Computed properties of ZrAg5 (P-62m)

This crystal was built from ScAg5 (P-62m) by replacing Sc by Zr.

Structure relaxed by r2SCAN in a DFT program. Relaxed separately: the hybrid HSE06.

Computing times, on virtual CPUs of a shared AMD EPYC server
Method | k-points | One run
r2SCAN | 9×9×9 | 68 s on 1 CPU
r2SCAN+SOC | 9×9×9 | 2.2 min on 1 CPU
HSE06 | 7×7×7 | 53 s on 6 CPUs
One run is the wall time to compute the 6-atom cell from scratch, at fixed geometry with those k-points, plus any analysis of its bands, orbitals and charges, which differs between methods.

The plasma energy is the unscreened one, from the bands' slopes on the Fermi surface, which was sampled on a fine grid of its own, and not on the k-mesh. It is not the plasmon's energy, which is shifted by transitions between bands. Among metals that have been measured, Drude fits to optical data mostly come within 10% of such values for simple and noble metals. They are up to about 40% lower for transition metals and their compounds, and lower still for strongly correlated ones. The mean over directions is a root mean square. The resistivity is only the part that phonons cause in a perfect, ordered crystal, by the Boltzmann equation with harmonic phonons and no thermal expansion. In tests, half of 74 compounds measured 1.1 to 2 times r2SCAN's value, or 1.2 to 2.1 times PBEsol's, in part from their defects. A quarter measured more, carbides often several times as much, and a few about a third less than was computed. The mean over directions is the inverse of the mean conductivity, and is near a polycrystal's value. HSE06 tends to make a metal's bands too wide and its moments too large, so a GGA is often nearer to measurement.

The crystal is hexagonal (P-62m). Its primitive cell in extended XYZ format, in Å:
6
Lattice="5.0292 0 0 -2.5146 4.3554 0 0 0 4.9248" pbc="T T T"
Zr 0 0 0
Ag 2.515 1.452 0
Ag 0 2.904 0
Ag -1.672 2.896 2.462
Ag 3.344 0 2.462
Ag 0.842 1.459 2.462

Method | Formation energy (eV/atom) | Volume per atom (Å³) | Resistivity from phonons at 300 K (mean over directions), in μΩ cm | Drude plasma energy (mean over directions), in eV
r2SCAN | 0.017 | 17.98 | 23.1 | 4.70
HSE06 | 0.032 | 18.23 | n/a | n/a

It has no band gap in r2SCAN. It has none in HSE06 either.

At 0 K, r2SCAN finds no imaginary vibration in a supercell of 72 atoms.